Relaxed structures: La2ZnO2

In La2ZnO2, every Zn atom was replaced by Mn or Cd. Each began in the structure of La2ZnO2, and the atoms and the lattice relaxed within its symmetry.

La2ZnO2 (I4/mmm), relaxed in PBEsol (our DFT code):
{"group": "I4/mmm", "cell": {"a": 4.099, "c": 12.63}, "sites": [["La", "4e", 0, 0, 0.3431], ["O", "4d", 0, 0.5, 0.25], ["Zn", "2a", 0, 0, 0]]}

La2ZnO2 (I4/mmm), relaxed in vdW-DF3-opt1 (Quantum ESPRESSO):
{"group": "I4/mmm", "cell": {"a": 4.116, "c": 12.575}, "sites": [["La", "4e", 0, 0, 0.344], ["O", "4d", 0, 0.5, 0.25], ["Zn", "2a", 0, 0, 0]]}

La2ZnO2 (I4/mmm), relaxed in vdW-DF-cx (SIESTA):
{"group": "I4/mmm", "cell": {"a": 4.116, "c": 12.564}, "sites": [["La", "4e", 0, 0, 0.3451], ["O", "4d", 0, 0.5, 0.25], ["Zn", "2a", 0, 0, 0]]}

La2MnO2 (I4/mmm), spin-polarized, not the ground state, unstable to distortion according to a learned potential, relaxed in r2SCAN (our DFT code) (doubtful):
{"group": "I4/mmm", "cell": {"a": 4.095, "c": 14.664}, "sites": [["La", "4e", 0, 0, 0.3318], ["Mn", "2a", 0, 0, 0], ["O", "4d", 0, 0.5, 0.25]]}

La2CdO2 (I4/mmm), relaxed in vdW-DF3-opt1 (Quantum ESPRESSO):
{"group": "I4/mmm", "cell": {"a": 4.16, "c": 12.838}, "sites": [["Cd", "2a", 0, 0, 0], ["La", "4e", 0, 0, 0.3401], ["O", "4d", 0, 0.5, 0.25]]}

La2CdO2 (I4/mmm), relaxed in r2SCAN (our DFT code):
{"group": "I4/mmm", "cell": {"a": 4.191, "c": 13.03}, "sites": [["Cd", "2a", 0, 0, 0], ["La", "4e", 0, 0, 0.3389], ["O", "4d", 0, 0.5, 0.25]]}

La2CdO2 (I4/mmm), relaxed in HSE06 (our DFT code):
{"group": "I4/mmm", "cell": {"a": 4.184, "c": 13.142}, "sites": [["Cd", "2a", 0, 0, 0], ["La", "4e", 0, 0, 0.3379], ["O", "4d", 0, 0.5, 0.25]]}

La2CdO2 (I4/mmm), relaxed in vdW-DF-cx (SIESTA):
{"group": "I4/mmm", "cell": {"a": 4.163, "c": 12.764}, "sites": [["Cd", "2a", 0, 0, 0], ["La", "4e", 0, 0, 0.3415], ["O", "4d", 0, 0.5, 0.25]]}

La2CdO2 (I4/mmm), held on the lattice of La2ZnO2, relaxed in PBEsol (our DFT code):
{"group": "I4/mmm", "cell": {"a": 4.099, "c": 12.63}, "sites": [["Cd", "2a", 0, 0, 0], ["La", "4e", 0, 0, 0.3416], ["O", "4d", 0, 0.5, 0.25]]}

La2CdO2 (I4/mmm), held on the lattice of La2ZnO2, relaxed in r2SCAN (our DFT code):
{"group": "I4/mmm", "cell": {"a": 4.147, "c": 12.781}, "sites": [["Cd", "2a", 0, 0, 0], ["La", "4e", 0, 0, 0.3411], ["O", "4d", 0, 0.5, 0.25]]}

La2CdO2 (I4/mmm), held on the lattice of La2ZnO2, relaxed in HSE06 (our DFT code):
{"group": "I4/mmm", "cell": {"a": 4.158, "c": 12.782}, "sites": [["Cd", "2a", 0, 0, 0], ["La", "4e", 0, 0, 0.34], ["O", "4d", 0, 0.5, 0.25]]}
